Relaxed structures from a DFT study of Y on Al's site in AlN (P63mc); neutral

They can include metastable forms, forms that only their symmetry keeps from distorting, and reference structures, such as a clean host or a free molecule. Many lattices were held, and may come from another functional.

A supercell with the defect (35 Al, 36 N and 1 Y atoms), relaxed in r2SCAN:
72
Lattice="9.3154 0 0 4.6577 8.0673 0 0 0 9.952" pbc="T T T"
Al 3.145 1.779 0.008
Al 6.165 1.779 0.007
Al 4.655 4.483 0.008
Al 7.752 4.528 0.007
Al 10.874 4.528 0.007
Al 6.243 7.143 0.008
Al 12.384 7.143 0.008
N 3.095 1.79 1.914
N 6.216 1.79 1.914
N 4.655 4.483 1.902
N 7.768 4.478 1.914
N 10.858 4.479 1.914
N 6.208 7.181 1.914
N 9.313 7.172 1.899
N 12.418 7.181 1.914
N 9.313 1.794 2.171
Al 4.655 0.893 2.494
Al 3.103 3.587 2.493
Al 6.208 3.587 2.493
Al 4.655 6.276 2.493
Al 7.764 6.278 2.494
Al 10.862 6.278 2.494
Al 1.569 0.887 2.58
Al 7.742 0.887 2.58
Al 9.313 3.609 2.58
N 4.655 0.894 4.385
N 3.107 3.589 4.386
N 6.204 3.589 4.386
N 4.655 6.272 4.386
N 7.764 6.278 4.385
N 10.862 6.278 4.385
N 1.569 0.887 4.464
N 7.741 0.887 4.464
N 9.313 3.609 4.464
Al 3.122 1.803 4.989
Al 6.189 1.803 4.989
Al 9.313 1.794 5.002
Al 4.655 4.483 4.987
Al 7.744 4.496 4.989
Al 10.882 4.496 4.989
Al 6.21 7.152 4.989
Al 9.313 7.172 4.986
Al 12.416 7.152 4.989
N 3.126 1.809 6.866
N 6.184 1.809 6.866
N 4.655 4.483 6.889
N 7.736 4.496 6.866
N 10.891 4.496 6.866
N 6.207 7.144 6.866
N 12.42 7.144 6.866
N 9.313 7.172 6.886
N 9.313 1.794 6.95
Al 1.601 0.868 7.42
Al 7.709 0.868 7.42
Al 9.313 3.646 7.42
Al 4.655 0.9 7.479
Al 3.105 3.588 7.474
Al 6.206 3.588 7.474
Al 4.655 6.274 7.474
Al 7.759 6.275 7.479
Al 10.867 6.275 7.479
N 1.762 0.775 9.272
N 7.548 0.775 9.272
N 9.313 3.832 9.272
N 4.655 0.894 9.371
N 3.096 3.583 9.38
N 6.215 3.583 9.38
N 4.655 6.284 9.38
N 7.763 6.278 9.371
N 10.863 6.278 9.371
Y 9.313 1.794 9.924
Al 9.313 7.172 9.95

A supercell with the defect (95 Al, 96 N and 1 Y atoms), relaxed in r2SCAN:
192
Lattice="12.4205 0 0 6.2102 10.7565 0 0 0 14.928" pbc="T T T"
Al 3.172 1.776 0.003
Al 6.21 1.797 0.015
Al 9.248 1.775 0.003
Al 4.659 4.482 0.007
Al 7.762 4.482 0.007
Al 10.85 4.548 0.002
Al 13.991 4.548 0.003
Al 6.21 7.171 0.007
Al 9.311 7.169 0.015
Al 12.42 7.178 0.002
Al 15.529 7.168 0.015
Al 7.812 9.811 0.002
Al 17.029 9.811 0.003
Al 10.874 9.856 0.002
Al 13.966 9.856 0.002
N 3.104 1.789 1.909
N 6.21 1.795 1.914
N 9.316 1.789 1.909
N 4.655 4.48 1.907
N 7.765 4.48 1.907
N 10.871 4.482 1.909
N 13.969 4.482 1.909
N 6.21 7.173 1.907
N 9.313 7.169 1.913
N 12.42 7.169 1.906
N 15.527 7.169 1.914
N 7.765 9.862 1.909
N 10.866 9.86 1.906
N 13.973 9.86 1.906
N 17.075 9.862 1.909
N 12.42 1.792 2.148
Al 4.66 0.895 2.501
Al 7.76 0.895 2.502
Al 3.102 3.584 2.499
Al 6.21 3.587 2.498
Al 9.318 3.584 2.499
Al 4.659 6.274 2.498
Al 7.762 6.274 2.498
Al 10.868 6.278 2.501
Al 13.973 6.278 2.501
Al 6.21 8.967 2.499
Al 9.318 8.962 2.501
Al 12.42 8.964 2.493
Al 15.523 8.962 2.501
Al 1.575 0.884 2.565
Al 10.845 0.883 2.565
Al 12.421 3.611 2.564
N 1.576 0.884 4.446
N 4.66 0.897 4.399
N 7.761 0.897 4.399
N 10.846 0.884 4.447
N 3.103 3.585 4.401
N 6.211 3.587 4.394
N 9.318 3.585 4.401
N 12.421 3.612 4.446
N 4.659 6.275 4.394
N 7.762 6.275 4.394
N 10.867 6.276 4.399
N 13.975 6.276 4.399
N 6.211 8.967 4.401
N 9.316 8.962 4.399
N 12.421 8.964 4.391
N 15.525 8.962 4.399
Al 3.115 1.794 5.007
Al 6.21 1.794 4.984
Al 9.305 1.794 5.007
Al 12.42 1.793 4.971
Al 4.659 4.483 4.984
Al 7.762 4.483 4.984
Al 10.862 4.49 5.007
Al 13.979 4.49 5.007
Al 6.21 7.17 4.983
Al 9.314 7.17 4.984
Al 12.42 7.173 4.984
Al 15.527 7.17 4.984
Al 7.767 9.851 5.007
Al 10.869 9.859 4.984
Al 13.971 9.859 4.984
Al 17.074 9.851 5.007
N 3.109 1.794 6.9
N 6.21 1.794 6.88
N 9.311 1.794 6.9
N 12.42 1.792 6.884
N 4.66 4.483 6.879
N 7.76 4.483 6.879
N 10.864 4.484 6.9
N 13.976 4.484 6.9
N 6.21 7.168 6.879
N 9.314 7.17 6.88
N 12.42 7.172 6.88
N 15.526 7.17 6.88
N 7.763 9.855 6.9
N 10.869 9.859 6.88
N 13.971 9.859 6.88
N 17.077 9.855 6.9
Al 1.548 0.899 7.477
Al 4.662 0.894 7.472
Al 7.758 0.894 7.472
Al 10.872 0.899 7.477
Al 3.112 3.589 7.474
Al 6.21 3.587 7.471
Al 9.309 3.589 7.474
Al 12.421 3.581 7.477
Al 4.659 6.274 7.471
Al 7.762 6.274 7.471
Al 10.868 6.28 7.472
Al 13.973 6.28 7.472
Al 6.21 8.956 7.474
Al 9.32 8.961 7.472
Al 12.42 8.964 7.472
Al 15.521 8.961 7.472
N 1.549 0.899 9.385
N 4.664 0.893 9.364
N 7.758 0.893 9.364
N 10.872 0.899 9.385
N 3.113 3.59 9.363
N 6.211 3.587 9.368
N 9.308 3.59 9.363
N 12.421 3.581 9.385
N 4.659 6.275 9.368
N 7.762 6.275 9.368
N 10.869 6.282 9.364
N 13.973 6.282 9.364
N 6.211 8.955 9.363
N 9.322 8.962 9.364
N 12.421 8.964 9.37
N 15.519 8.962 9.364
Al 3.116 1.798 9.942
Al 9.304 1.798 9.942
Al 10.858 4.489 9.942
Al 13.983 4.489 9.942
Al 7.764 9.848 9.942
Al 17.077 9.848 9.941
Al 6.21 1.794 9.956
Al 12.42 1.793 9.991
Al 4.661 4.484 9.961
Al 7.76 4.484 9.961
Al 6.21 7.168 9.961
Al 9.315 7.171 9.956
Al 12.42 7.172 9.959
Al 15.526 7.171 9.956
Al 10.869 9.859 9.959
Al 13.972 9.859 9.959
N 3.13 1.803 11.827
N 6.21 1.797 11.849
N 9.29 1.803 11.827
N 10.846 4.497 11.828
N 13.995 4.497 11.827
N 9.311 7.168 11.849
N 15.529 7.168 11.849
N 7.765 9.833 11.828
N 17.075 9.832 11.827
N 12.42 1.792 11.937
N 4.661 4.484 11.86
N 7.759 4.483 11.86
N 6.21 7.167 11.86
N 12.42 7.17 11.857
N 10.867 9.86 11.857
N 13.972 9.86 11.857
Al 1.614 0.861 12.398
Al 4.667 0.898 12.444
Al 7.753 0.897 12.444
Al 10.806 0.861 12.398
Al 3.107 3.586 12.437
Al 6.21 3.585 12.447
Al 9.314 3.586 12.437
Al 12.421 3.657 12.399
Al 4.657 6.275 12.447
Al 7.763 6.275 12.447
Al 10.862 6.282 12.444
Al 13.979 6.282 12.444
Al 6.21 8.962 12.437
Al 9.319 8.955 12.444
Al 12.42 8.964 12.449
Al 15.522 8.955 12.444
N 1.785 0.763 14.251
N 10.636 0.762 14.251
N 4.702 0.892 14.341
N 7.718 0.892 14.341
N 3.099 3.582 14.347
N 6.211 3.588 14.348
N 9.323 3.581 14.347
N 12.421 3.854 14.251
N 4.66 6.274 14.348
N 7.762 6.274 14.348
N 10.85 6.315 14.342
N 13.991 6.315 14.341
N 9.342 8.928 14.341
N 15.499 8.928 14.341
N 6.21 8.973 14.347
N 12.421 8.964 14.344
Y 12.419 1.792 14.875

A supercell with the defect (35 Al, 36 N and 1 Y atoms), relaxed in HSE06 with r2SCAN's correction to the forces for the k-mesh:
72
Lattice="9.3133 0 0 4.6567 8.0656 0 0 0 9.9491" pbc="T T T"
Al 3.147 1.777 0.003
Al 6.166 1.777 0.003
Al 4.657 4.481 0.003
Al 7.754 4.526 0.003
Al 10.873 4.526 0.003
Al 6.244 7.141 0.003
Al 12.383 7.14 0.003
N 3.094 1.786 1.909
N 6.214 1.786 1.909
N 4.654 4.479 1.897
N 7.766 4.474 1.909
N 10.856 4.474 1.909
N 6.206 7.176 1.909
N 9.311 7.167 1.895
N 12.415 7.176 1.909
N 9.311 1.79 2.157
Al 4.656 0.892 2.49
Al 3.104 3.584 2.488
Al 6.209 3.584 2.488
Al 4.656 6.273 2.488
Al 7.765 6.275 2.489
Al 10.861 6.275 2.489
Al 1.57 0.885 2.574
Al 7.742 0.885 2.575
Al 9.313 3.606 2.574
N 4.659 0.894 4.38
N 3.111 3.589 4.381
N 6.208 3.589 4.381
N 4.659 6.271 4.381
N 7.767 6.277 4.38
N 10.865 6.278 4.38
N 1.573 0.888 4.458
N 7.745 0.888 4.458
N 9.316 3.608 4.458
Al 3.123 1.801 4.983
Al 6.19 1.801 4.983
Al 9.313 1.793 4.997
Al 4.657 4.481 4.981
Al 7.745 4.493 4.983
Al 10.882 4.493 4.983
Al 6.211 7.149 4.983
Al 12.416 7.149 4.983
Al 9.313 7.17 4.98
N 3.125 1.805 6.861
N 6.183 1.805 6.861
N 9.311 1.79 6.945
N 4.654 4.479 6.883
N 7.734 4.491 6.861
N 10.888 4.491 6.86
N 6.205 7.139 6.861
N 12.417 7.139 6.861
N 9.311 7.167 6.88
Al 1.603 0.866 7.415
Al 7.709 0.866 7.415
Al 9.313 3.644 7.415
Al 4.656 0.898 7.473
Al 3.106 3.586 7.468
Al 6.207 3.586 7.468
Al 4.656 6.271 7.468
Al 7.759 6.272 7.473
Al 10.867 6.272 7.473
N 1.763 0.778 9.269
N 7.555 0.778 9.269
N 9.316 3.827 9.269
N 4.659 0.895 9.364
N 3.1 3.583 9.374
N 6.218 3.583 9.374
N 4.659 6.283 9.374
N 7.767 6.277 9.364
N 10.865 6.277 9.364
Y 9.313 1.792 9.915
Al 9.313 7.17 9.943

A supercell with the defect (35 Al, 36 N and 1 Y atoms), relaxed in PBEsol with r2SCAN's correction to the forces for the k-mesh:
72
Lattice="9.3391 0 0 4.6695 8.0879 0 0 0 9.9644" pbc="T T T"
Al 3.154 1.784 0.004
Al 6.185 1.784 0.004
Al 4.67 4.494 0.003
Al 7.774 4.536 0.004
Al 10.905 4.535 0.004
Al 6.259 7.161 0.004
Al 12.42 7.161 0.004
N 3.103 1.791 1.913
N 6.23 1.791 1.913
N 4.667 4.491 1.901
N 7.787 4.486 1.913
N 10.886 4.486 1.913
N 6.223 7.195 1.913
N 9.336 7.187 1.899
N 12.45 7.195 1.913
N 9.336 1.795 2.159
Al 4.669 0.894 2.492
Al 3.113 3.595 2.491
Al 6.225 3.594 2.491
Al 4.669 6.29 2.491
Al 7.786 6.292 2.492
Al 10.891 6.293 2.492
Al 1.575 0.887 2.576
Al 7.763 0.887 2.576
Al 9.339 3.617 2.576
N 4.672 0.897 4.388
N 3.12 3.599 4.389
N 6.225 3.599 4.389
N 4.672 6.288 4.389
N 7.789 6.295 4.388
N 10.894 6.295 4.387
N 1.578 0.89 4.466
N 7.767 0.89 4.466
N 9.342 3.619 4.465
Al 3.133 1.806 4.99
Al 6.207 1.806 4.99
Al 9.339 1.798 5
Al 4.67 4.494 4.989
Al 7.766 4.506 4.99
Al 10.913 4.506 4.99
Al 6.228 7.169 4.99
Al 9.339 7.19 4.988
Al 12.45 7.169 4.99
N 3.134 1.81 6.872
N 6.199 1.81 6.873
N 4.667 4.491 6.895
N 7.755 4.503 6.872
N 10.918 4.503 6.872
N 6.222 7.159 6.873
N 9.336 7.187 6.893
N 12.451 7.158 6.872
N 9.336 1.795 6.951
Al 1.605 0.87 7.423
Al 7.733 0.87 7.423
Al 9.339 3.651 7.423
Al 4.669 0.9 7.485
Al 3.114 3.595 7.48
Al 6.224 3.595 7.48
Al 4.669 6.288 7.48
Al 7.78 6.289 7.485
Al 10.897 6.289 7.485
N 1.765 0.783 9.283
N 7.58 0.782 9.283
N 9.342 3.834 9.283
N 4.672 0.897 9.381
N 3.11 3.594 9.39
N 6.235 3.593 9.39
N 4.672 6.3 9.39
N 7.788 6.295 9.381
N 10.895 6.294 9.381
Y 9.339 1.797 9.931
Al 9.339 7.189 9.958
